Relaxed structures: Mg19CdAu12

A second Cd atom was put on Mg sites at different distances from the first, in Cd-doped Mg5Au3. All runs used one cell of 32 atoms, in which the atoms and the lattice relaxed.

Mg19CdAu12 (P312), relaxed in r2SCAN:
{"group": "P312", "cell": {"a": 7.957, "c": 11.232}, "sites": [["Au", "6l", 0.0012, 0.3887, 0.3739], ["Au", "6l", 0.3867, 0.0045, 0.8715], ["Cd", "1c", "1/3", "2/3", 0], ["Mg", "1d", "1/3", "2/3", 0.5], ["Mg", "1e", "2/3", "1/3", 0], ["Mg", "1f", "2/3", "1/3", 0.5], ["Mg", "2h", "1/3", "2/3", 0.2486], ["Mg", "2i", "2/3", "1/3", 0.2504], ["Mg", "6l", 0.0007, 0.2574, 0.1243], ["Mg", "6l", 0.2559, 0.0006, 0.6236]]}

Mg19CdAu12 (P312), relaxed in PBEsol:
{"group": "P312", "cell": {"a": 7.938, "c": 11.152}, "sites": [["Au", "6l", 0.0012, 0.3914, 0.3742], ["Au", "6l", 0.3894, 0.0042, 0.8721], ["Cd", "1c", "1/3", "2/3", 0], ["Mg", "1d", "1/3", "2/3", 0.5], ["Mg", "1e", "2/3", "1/3", 0], ["Mg", "1f", "2/3", "1/3", 0.5], ["Mg", "2h", "1/3", "2/3", 0.2484], ["Mg", "2i", "2/3", "1/3", 0.2504], ["Mg", "6l", 0.0008, 0.2549, 0.1242], ["Mg", "6l", 0.2531, 0.0007, 0.6242]]}

Mg9CdAu6 (P-6), close pair, relaxed in r2SCAN:
{"group": "P-6", "cell": {"a": 7.976, "c": 11.227}, "sites": [["Au", "3j", 0.0539, 0.3311, 0], ["Au", "3k", 0.0519, 0.3413, 0.5], ["Au", "6l", 0.0531, 0.7159, 0.2472], ["Cd", "2g", 0, 0, 0.3745], ["Mg", "2g", 0, 0, 0.126], ["Mg", "2h", "1/3", "2/3", 0.1246], ["Mg", "2h", "1/3", "2/3", 0.3747], ["Mg", "3j", 0.4116, 0.3346, 0], ["Mg", "3k", 0.4069, 0.332, 0.5], ["Mg", "6l", 0.4092, 0.076, 0.2493]]}

Mg9CdAu6 (P-6), close pair, relaxed in PBEsol:
{"group": "P-6", "cell": {"a": 7.954, "c": 11.14}, "sites": [["Au", "3j", 0.0568, 0.3311, 0], ["Au", "3k", 0.0549, 0.3408, 0.5], ["Au", "6l", 0.056, 0.7192, 0.2475], ["Cd", "2g", 0, 0, 0.3746], ["Mg", "2g", 0, 0, 0.1262], ["Mg", "2h", "1/3", "2/3", 0.1246], ["Mg", "2h", "1/3", "2/3", 0.3747], ["Mg", "3j", 0.4149, 0.3347, 0], ["Mg", "3k", 0.4093, 0.3317, 0.5], ["Mg", "6l", 0.4122, 0.0791, 0.2499]]}

Mg9CdAu6 (P1), middle pair, relaxed in r2SCAN:
32
Lattice="7.9572 -0.0116 -0.0026 -3.9887 6.8881 0.0041 -0.0036 0.0045 11.2635" pbc="T T T"
Mg 3.959 2.284 -0.001
Cd -0.007 4.586 0.01
Mg 2.048 0.001 1.413
Au 4.902 0.032 1.441
Mg -1.02 1.785 1.41
Au 5.474 4.223 1.436
Mg 2.946 5.122 1.416
Au 1.556 2.642 1.486
Mg 3.983 2.295 2.82
Mg -0.01 4.601 2.806
Mg 5.919 0.003 4.243
Mg 1.018 1.758 4.233
Au -1.54 2.684 4.211
Au 2.427 4.225 4.219
Mg -2.968 5.126 4.244
Au -0.899 6.882 4.213
Mg 3.992 2.289 5.631
Mg -0.015 4.605 5.635
Mg 2.039 0.006 7.003
Mg -1.024 1.766 7.013
Au 1.538 2.681 6.989
Mg 2.961 5.125 7.024
Au -2.432 4.227 7.068
Au 0.884 6.879 7.075
Mg 3.949 2.303 8.44
Mg 0.01 4.562 8.466
Au 6.334 2.665 9.817
Au 2.455 4.211 9.835
Au -0.86 6.884 9.797
Cd 0.934 1.634 9.855
Mg -2.976 5.145 9.865
Mg 1.951 6.882 9.869

Mg9CdAu6 (P1), middle pair, relaxed in PBEsol:
32
Lattice="7.9343 -0.0079 -0.003 -3.974 6.8721 0.0045 -0.0041 0.005 11.1664" pbc="T T T"
Mg 3.948 2.278 -0.001
Cd -0.008 4.58 0.011
Mg 2.017 0.002 1.383
Au 4.864 0.033 1.426
Mg -1.001 1.76 1.382
Au 5.473 4.195 1.417
Mg 2.95 5.131 1.407
Au 1.563 2.661 1.456
Mg 3.971 2.294 2.796
Mg -0.008 4.589 2.779
Mg 5.928 0.006 4.201
Mg 1.002 1.732 4.183
Au -1.545 2.697 4.177
Au 2.408 4.195 4.193
Mg -2.971 5.136 4.2
Au -0.872 6.868 4.175
Mg 3.986 2.282 5.583
Mg -0.018 4.601 5.588
Au 1.546 2.697 6.919
Mg 2.004 0.008 6.959
Mg -1.006 1.738 6.972
Au -2.412 4.196 7.009
Mg 2.965 5.135 6.976
Au 0.86 6.865 7.021
Mg 3.932 2.303 8.369
Mg 0.016 4.544 8.398
Au 6.313 2.679 9.74
Au -0.838 6.87 9.717
Cd 0.933 1.63 9.759
Au 2.438 4.187 9.766
Mg -2.975 5.155 9.78
Mg 1.973 6.868 9.787

Mg9CdAu6 (P-31m), far pair, relaxed in r2SCAN:
{"group": "P-31m", "cell": {"a": 7.979, "c": 11.205}, "sites": [["Au", "6k", 0, 0.3806, 0.8676], ["Au", "6k", 0, 0.3883, 0.373], ["Cd", "2c", "1/3", "2/3", 0], ["Mg", "2d", "1/3", "2/3", 0.5], ["Mg", "4h", "1/3", "2/3", 0.2491], ["Mg", "6k", 0, 0.2559, 0.622], ["Mg", "6k", 0, 0.259, 0.1233]]}

Mg9CdAu6 (P-31m), far pair, relaxed in PBEsol:
{"group": "P-31m", "cell": {"a": 7.957, "c": 11.121}, "sites": [["Au", "6k", 0, 0.3838, 0.8686], ["Au", "6k", 0, 0.3912, 0.3734], ["Cd", "2c", "1/3", "2/3", 0], ["Mg", "2d", "1/3", "2/3", 0.5], ["Mg", "4h", "1/3", "2/3", 0.2488], ["Mg", "6k", 0, 0.2527, 0.6232], ["Mg", "6k", 0, 0.2565, 0.1232]]}
